Relaxed structures: CdCN2

In CdCN2, one Cd atom in 13 was replaced by Be or Sc. All runs used one cell of 52 atoms, in which the atoms and the lattice relaxed.

Be substituting for Cd in CdCN2 (R-3m), 1 in 13, relaxed in r2SCAN (our DFT code):
52
Lattice="1.7512 -7.2041 -4.8289 -7.0491 2.0651 -4.8552 5.2757 5.1591 -4.8405" pbc="T T T"
C -1.607 -0.99 -12.166
C 1.574 -0.998 -12.183
C -0.024 2.178 -12.082
N -1.767 -1.011 -10.966
N 1.745 -1.015 -10.985
N -0.001 2.027 -10.847
Cd -3.558 -2.082 -9.695
Cd 0.013 -2.082 -9.655
Cd 3.622 -2.065 -9.711
Cd -1.751 1.022 -9.705
Cd 1.771 1.022 -9.712
Cd 0.036 4.032 -9.716
Be -1.777 6.227 -9.376
N -0.328 6.21 -8.589
N -1.757 -3.078 -8.454
N 1.855 -3.046 -8.501
N 5.584 -3.042 -8.546
N -3.492 0.019 -8.531
N 0.013 -0.043 -8.523
N 3.496 -0.028 -8.523
N -1.787 3.114 -8.518
N 1.757 3.1 -8.466
N -5.319 -2.829 -8.439
C 1.799 -3.034 -7.272
C -3.544 -0.004 -7.304
C 0.004 -0.028 -7.292
C 3.515 -0.017 -7.296
C -1.753 3.133 -7.287
C -1.747 -3.054 -7.229
C 1.774 3.096 -7.242
N -0.16 -6.072 -6.133
N -3.591 -0.023 -6.078
N -0.003 -0.004 -6.068
N 3.538 -0.012 -6.07
N -1.723 3.144 -6.063
N -5.119 3.213 -6.104
N -1.741 -3.035 -5.998
N 1.743 -3.032 -6.047
N 1.789 3.087 -6.013
N 5.258 3.297 -5.909
Cd 0.015 -4.148 -4.86
Cd 3.455 1.959 -4.859
Cd -3.617 2.062 -4.887
Cd -1.765 -0.996 -4.836
Cd 1.741 -1.036 -4.822
Cd -0.037 2.056 -4.832
N -1.878 1.069 -3.757
N 1.708 1.016 -3.688
N -0.029 -1.973 -3.515
C -1.899 1.101 -2.513
C 1.819 1.081 -2.453
C -0.022 -1.89 -2.303

Be substituting for Cd in CdCN2 (R-3m), 1 in 13, relaxed in PBEsol (our DFT code):
52
Lattice="1.7417 -7.1679 -4.8198 -7.0095 2.0513 -4.8404 5.2482 5.1301 -4.8265" pbc="T T T"
C -1.601 -0.991 -12.127
C 1.569 -1 -12.147
C -0.023 2.172 -12.047
N -1.759 -1.009 -10.92
N 1.734 -1.01 -10.942
N 0.001 2.012 -10.807
Cd -3.534 -2.073 -9.669
Cd 3.602 -2.061 -9.686
Cd -1.74 1.011 -9.678
Cd 1.763 1.01 -9.686
Cd 0.042 4.002 -9.683
Cd 0.013 -2.076 -9.629
Be -1.765 6.175 -9.352
N -0.316 6.168 -8.57
N 1.847 -3.034 -8.493
N 5.549 -3.03 -8.527
N -3.47 0.016 -8.516
N 0.014 -0.05 -8.511
N 3.478 -0.035 -8.509
N -1.776 3.098 -8.505
N -1.743 -3.065 -8.439
N -5.289 -2.794 -8.423
N 1.753 3.076 -8.448
C 1.792 -3.021 -7.258
C -3.525 -0.009 -7.283
C 0.005 -0.032 -7.274
C 3.495 -0.023 -7.276
C -1.738 3.121 -7.268
C -1.736 -3.042 -7.208
C 1.771 3.074 -7.217
N -0.178 -6.035 -6.115
N -3.575 -0.029 -6.05
N -5.073 3.201 -6.076
N -1.733 -3.023 -5.97
N 1.736 -3.018 -6.027
N -0.003 -0.004 -6.044
N 3.518 -0.018 -6.043
N -1.704 3.132 -6.038
N 1.786 3.067 -5.982
N 5.227 3.271 -5.903
Cd 0.013 -4.127 -4.851
Cd -3.595 2.046 -4.873
Cd -1.755 -0.994 -4.825
Cd 1.732 -1.035 -4.813
Cd 3.437 1.94 -4.846
Cd -0.034 2.042 -4.82
N -1.868 1.063 -3.76
N 1.697 1.006 -3.683
N -0.028 -1.964 -3.534
C -1.898 1.098 -2.51
C 1.816 1.076 -2.445
C -0.023 -1.886 -2.315

Sc substituting for Cd in CdCN2 (R-3m), 1 in 13, relaxed in r2SCAN (our DFT code):
{"group": "R-3", "cell": {"a": 12.755, "c": 14.586}, "sites": [["C", "3b", 0, 0, 0.5], ["C", "18f", 0.0238, 0.4349, 0.1675], ["C", "18f", 0.0497, 0.8771, 0.8339], ["Cd", "18f", 0.0267, 0.4363, 0.6667], ["Cd", "18f", 0.0519, 0.8719, 0.3346], ["N", "6c", 0, 0, 0.4157], ["N", "18f", 0.0237, 0.4357, 0.2519], ["N", "18f", 0.0241, 0.434, 0.0833], ["N", "18f", 0.0475, 0.8828, 0.9183], ["N", "18f", 0.0522, 0.8713, 0.7503], ["Sc", "3a", 0, 0, 0]]}

Sc substituting for Cd in CdCN2 (R-3m), 1 in 13, relaxed in PBEsol (our DFT code):
{"group": "R-3", "cell": {"a": 12.673, "c": 14.549}, "sites": [["C", "3b", 0, 0, 0.5], ["C", "18f", 0.0234, 0.5886, 0.1676], ["C", "18f", 0.0496, 0.1725, 0.8336], ["Cd", "18f", 0.0268, 0.5904, 0.6668], ["Cd", "18f", 0.0518, 0.18, 0.3346], ["N", "6c", 0, 0, 0.415], ["N", "18f", 0.0233, 0.5877, 0.2527], ["N", "18f", 0.024, 0.5899, 0.0828], ["N", "18f", 0.0475, 0.1647, 0.9186], ["N", "18f", 0.0521, 0.1808, 0.7494], ["Sc", "3a", 0, 0, 0]]}

Sc substituting for Cd in CdCN2 (R-3m), 1 in 13, relaxed in LDA (SIESTA):
{"group": "R-3", "cell": {"a": 12.39, "c": 14.65}, "sites": [["C", "3b", 0, 0, 0.5], ["C", "18f", 0.0231, 0.4334, 0.1676], ["C", "18f", 0.0499, 0.8765, 0.833], ["Cd", "18f", 0.0278, 0.4378, 0.667], ["Cd", "18f", 0.0525, 0.8721, 0.3349], ["N", "6c", 0, 0, 0.4146], ["N", "18f", 0.0232, 0.4347, 0.2531], ["N", "18f", 0.0238, 0.4323, 0.0823], ["N", "18f", 0.0476, 0.883, 0.9184], ["N", "18f", 0.0521, 0.8709, 0.7482], ["Sc", "3a", 0, 0, 0]]}
